Relaxed structures: SrTiO3

The amount of N in SrTiO3 was varied, by putting it in place of one O atom (5-fold site) in cells of 40 and 10 atoms. In each cell the atoms and the lattice relaxed.

N substituting for O (5-fold site) in SrTiO3 (Imma), 4.17% N, spin-polarized, relaxed in r2SCAN:
{"group": "Fmm2", "cell": {"a": 11.048, "b": 15.666, "c": 11.11}, "sites": [["N", "4a", 0, 0, 0.8825], ["O", "4a", 0, 0, 0.3829], ["O", "8b", 0.25, 0.25, 0.1345], ["O", "8c", 0, 0.2478, 0.3599], ["O", "8d", 0.2498, 0, 0.1114], ["O", "16e", 0.1245, 0.132, 0.9981], ["O", "16e", 0.1246, 0.12, 0.7468], ["O", "16e", 0.125, 0.1302, 0.4973], ["O", "16e", 0.1256, 0.1186, 0.2473], ["Sr", "4a", 0, 0, 0.1337], ["Sr", "4a", 0, 0, 0.6229], ["Sr", "8b", 0.25, 0.25, 0.3779], ["Sr", "8c", 0, 0.2499, 0.6279], ["Sr", "8d", 0.2498, 0, 0.8776], ["Ti", "8c", 0, 0.1255, 0.3802], ["Ti", "8c", 0, 0.1269, 0.8802], ["Ti", "16e", 0.2499, 0.1247, 0.1302]]}

N substituting for O (5-fold site) in SrTiO3 (Imma), 4.17% N, spin-polarized, relaxed in PBEsol:
{"group": "Fmm2", "cell": {"a": 10.995, "b": 15.585, "c": 11.058}, "sites": [["N", "4a", 0, 0, 0.8856], ["O", "4a", 0, 0, 0.3869], ["O", "8b", 0.25, 0.25, 0.1387], ["O", "8c", 0, 0.2478, 0.357], ["O", "8d", 0.25, 0, 0.1085], ["O", "16e", 0.1245, 0.1181, 0.7477], ["O", "16e", 0.1249, 0.1336, 0.999], ["O", "16e", 0.1252, 0.1321, 0.4983], ["O", "16e", 0.1255, 0.1168, 0.2481], ["Sr", "4a", 0, 0, 0.1332], ["Sr", "4a", 0, 0, 0.6227], ["Sr", "8b", 0.25, 0.25, 0.3772], ["Sr", "8c", 0, 0.2498, 0.6269], ["Sr", "8d", 0.25, 0, 0.8764], ["Ti", "8c", 0, 0.1254, 0.8786], ["Ti", "8c", 0, 0.1258, 0.3788], ["Ti", "16e", 0.2497, 0.1247, 0.1286]]}

N substituting for O (5-fold site) in SrTiO3 (Imma), 4.17% N, spin-polarized, relaxed in r2SCAN0 (doubtful):
{"group": "Fmm2", "cell": {"a": 10.962, "b": 15.602, "c": 11.002}, "sites": [["N", "4a", 0, 0, 0.8808], ["O", "4a", 0, 0, 0.3806], ["O", "8b", 0.25, 0.25, 0.1316], ["O", "8c", 0, 0.2477, 0.3672], ["O", "8d", 0.2497, 0, 0.1177], ["O", "16e", 0.1245, 0.1225, 0.7489], ["O", "16e", 0.1246, 0.1298, 0.0002], ["O", "16e", 0.1251, 0.1278, 0.4995], ["O", "16e", 0.1253, 0.121, 0.2495], ["Sr", "4a", 0, 0, 0.1311], ["Sr", "4a", 0, 0, 0.6209], ["Sr", "8b", 0.25, 0.25, 0.3757], ["Sr", "8c", 0, 0.2498, 0.6257], ["Sr", "8d", 0.2497, 0, 0.8754], ["Ti", "8c", 0, 0.125, 0.376], ["Ti", "8c", 0, 0.1274, 0.876], ["Ti", "16e", 0.2499, 0.125, 0.126]]}

N substituting for O (5-fold site) in SrTiO3 (Imma), 16.7% N, spin-polarized, relaxed in r2SCAN:
10
Lattice="5.5416 0 0 -2.7708 3.9626 2.7768 2.7708 -3.9626 2.7768" pbc="T T T"
Ti 5.542 -0.019 0.045
O 1.383 -0.041 1.369
O 4.159 -0.041 1.369
O 2.771 1.981 2.678
N 2.771 -1.981 2.799
Sr 5.542 -1.981 2.81
Ti 2.771 0.019 2.822
Sr 0 1.981 2.806
O 1.388 0.041 4.146
O 4.154 0.041 4.146

N substituting for O (5-fold site) in SrTiO3 (Imma), 16.7% N, spin-polarized, relaxed in PBEsol:
10
Lattice="5.52 0 0 -2.76 3.9387 2.7649 2.76 -3.9387 2.7649" pbc="T T T"
Ti 5.52 -0.017 0.047
O 1.378 -0.065 1.365
O 4.142 -0.065 1.365
O 2.76 1.969 2.623
N 2.76 -1.969 2.807
Sr 5.52 -1.969 2.801
Ti 2.76 0.017 2.812
Sr 0 1.969 2.803
O 1.382 0.065 4.13
O 4.138 0.065 4.13
